Relaxed structures: Mn6Pt5Cu

Biaxial strain was applied to Mn6Pt5Cu in the (010) plane. Positive strain is tensile. Indices refer to the conventional cell of the ordered crystal (Pmmm). On the tetragonal axes of the simpler crystal in which Cu and Pt aren't told apart, (010) is of the type {001}. The atoms and the rest of the lattice relaxed, so that the only stress is the imposed one.

Mn6Pt5Cu (Pmmm), -0.8% biaxial strain in the (010) plane, spin-polarized, relaxed in PBE (Quantum ESPRESSO) (doubtful):
{"group": "Pmmm", "cell": {"a": 2.89, "b": 7.035, "c": 8.695}, "sites": [["Cu", "1d", 0.5, 0, 0.5], ["Mn", "2m", 0, 0.2487, 0], ["Mn", "4u", 0, 0.2477, 0.3365], ["Pt", "1h", 0.5, 0.5, 0.5], ["Pt", "2s", 0.5, 0, 0.173], ["Pt", "2t", 0.5, 0.5, 0.167]]}

Mn6Pt5Cu (Pmmm), -1.6% biaxial strain in the (010) plane, spin-polarized, relaxed in PBE (Quantum ESPRESSO) (doubtful):
{"group": "Pmmm", "cell": {"a": 2.866, "b": 7.117, "c": 8.625}, "sites": [["Cu", "1d", 0.5, 0, 0.5], ["Mn", "2m", 0, 0.2485, 0], ["Mn", "4u", 0, 0.2484, 0.3363], ["Pt", "1h", 0.5, 0.5, 0.5], ["Pt", "2s", 0.5, 0, 0.1735], ["Pt", "2t", 0.5, 0.5, 0.1668]]}

Mn6Pt5Cu (Pmmm), -2.4% biaxial strain in the (010) plane, spin-polarized, relaxed in PBE (Quantum ESPRESSO) (doubtful):
{"group": "Pmmm", "cell": {"a": 2.843, "b": 7.197, "c": 8.555}, "sites": [["Cu", "1d", 0.5, 0, 0.5], ["Mn", "2m", 0, 0.2485, 0], ["Mn", "4u", 0, 0.2487, 0.3363], ["Pt", "1h", 0.5, 0.5, 0.5], ["Pt", "2s", 0.5, 0, 0.1738], ["Pt", "2t", 0.5, 0.5, 0.1667]]}

Mn6Pt5Cu (Pmmm), -2.4% biaxial strain in the (010) plane, other dimensions held, spin-polarized, relaxed in PBE (Quantum ESPRESSO) (doubtful):
{"group": "Pmmm", "cell": {"a": 2.843, "b": 6.95, "c": 8.555}, "sites": [["Cu", "1d", 0.5, 0, 0.5], ["Mn", "2m", 0, 0.2495, 0], ["Mn", "4u", 0, 0.2461, 0.3373], ["Pt", "1h", 0.5, 0.5, 0.5], ["Pt", "2s", 0.5, 0, 0.1722], ["Pt", "2t", 0.5, 0.5, 0.1677]]}
